Orthorhombic VIr2TaO8 from first principles

VIr2TaO8 was built from VNb2TaO8 (Cmm2; itself made from NbO2 by substitution) by replacing Nb by Ir.

Method
The geometry is from r2SCAN (VASP, 520 eV cutoff) under symmetry constraints. Single-point runs followed with LDA (Quantum ESPRESSO). Values from PBEsol (VASP) and the machine-learned potential SevenNet-0 follow a separate relaxation.

Computing times, on virtual CPUs of a shared Intel Xeon server
Method | k-points | One run
r2SCAN (VASP) | 6×6×5 | not given
r2SCAN (GPAW) | 6×6×5 | 3.5 min on 8 CPUs
PBEsol (VASP) | 6×6×5 | not given
LDA (Quantum ESPRESSO) | 6×6×5 | not given
LAK (VASP) | 6×6×5 | not given
SevenNet-0 | n/a | under 1 s on 1 CPU
One run is the wall time to compute the 12-atom cell from scratch, at fixed geometry with those k-points, plus any analysis of its bands, orbitals and charges, which differs between methods.

Spin-orbit coupling is left out of the properties listed below, though the crystal holds Ir.

Structure
data_VIr2TaO8
_symmetry_space_group_name_H-M 'Cmm2'
_symmetry_Int_Tables_number 35
_cell_length_a 6.585
_cell_length_b 6.675
_cell_length_c 5.907
_cell_angle_alpha 90
_cell_angle_beta 90
_cell_angle_gamma 90
loop_
_atom_site_label
_atom_site_fract_x
_atom_site_fract_y
_atom_site_fract_z
O1 0 0.3051 0.995
O2 0.2028 0 0.2695
O3 0 0.2865 0.5102
O4 0.1906 0 0.7345
V1 0 0 0.4745
Ir1 0 0.5 0.2603
Ir2 0 0 0.0067
Ta1 0 0.5 0.7402

Properties
Band gap (eV): r2SCAN gives 0.40, PBEsol gives 0.28, LDA gives 0.32
Formation energy (eV/atom): r2SCAN gives −1.948, PBEsol gives −1.822
Volume per atom (Å³): r2SCAN gives 10.82, PBEsol gives 10.68, SevenNet-0 gives 11.24
Bulk modulus (GPa): SevenNet-0 gives 218

In r2SCAN the gap is indirect; the valence edge is mainly Ir d and O p; the conduction edge is mainly V d.

Stability
At 0 K, SevenNet-0 finds no imaginary vibration in a supercell of 48 atoms.